Computed properties of Zr5S2 (C2/c)

The starting structure is a calculated one from the Alexandria database (agm003288375).

The geometry is from r2SCAN (our DFT code, 500 eV cutoff) under symmetry constraints. Single-point runs followed with the hybrid HSE06 (our DFT code). Values from PBEsol (our DFT code) follow a separate relaxation.

Computing times, on virtual CPUs of a shared Intel Xeon server
Method | k-points | One run
r2SCAN (our DFT code) | 6×6×5 | 1.8 min on 2 CPUs
r2SCAN (GPAW) | 6×6×5 | not given
PBEsol (our DFT code) | 6×6×5 | 2.3 min on 1 CPU
r2SCAN+SOC (our DFT code) | 6×6×5 | 2 min on 4 CPUs
HSE06 (our DFT code) | 6×6×5 | 86 s on 8 CPUs
One run is the wall time to compute the 14-atom cell from scratch, at fixed geometry with those k-points, plus any analysis of its bands, orbitals and charges, which differs between methods.

The formation energy's elemental references include the S8 molecule. HSE06 tends to make a metal's bands too wide and its moments too large, so a GGA is often nearer to measurement. The density of states is a broadened average over interpolated bands, and can be 20% or more from the value at the Fermi level itself.

The crystal is monoclinic (C2/c). Its primitive cell in fractional coordinates:
a, b, c = 7.619, 7.619, 6.441 Å; α, β, γ = 96.91°, 96.91°, 47.89°
S 0.8986 0.3116 0.5882
S 0.1014 0.6884 0.4118
S 0.6884 0.1014 0.9118
S 0.3116 0.8986 0.0882
Zr 0.9101 0.0899 0.25
Zr 0.0899 0.9101 0.75
Zr 0.6813 0.5098 0.9297
Zr 0.3187 0.4902 0.0703
Zr 0.4902 0.3187 0.5703
Zr 0.5098 0.6813 0.4297
Zr 0.099 0.3322 0.2811
Zr 0.901 0.6678 0.7189
Zr 0.6678 0.901 0.2189
Zr 0.3322 0.099 0.7811

Property | r2SCAN | HSE06 | PBEsol
Formation energy (eV/atom) | −1.037 | n/a | −1.034
Volume per atom (Å³) | 19.64 | n/a | 18.92
Bulk modulus (GPa) | n/a | n/a | 132
Density of states within 0.4 eV of E_F (states/eV per atom) | 0.64 | 0.51 | 0.73
Shear modulus (GPa) | n/a | n/a | 43

It has no band gap in r2SCAN, and the states at the Fermi level are mainly Zr d. It has none in HSE06 either.

At 0 K, PBEsol finds no imaginary vibration at the zone centre, though the machine-learned potential MACE-MPA-0 finds almost no stiffness against one strain.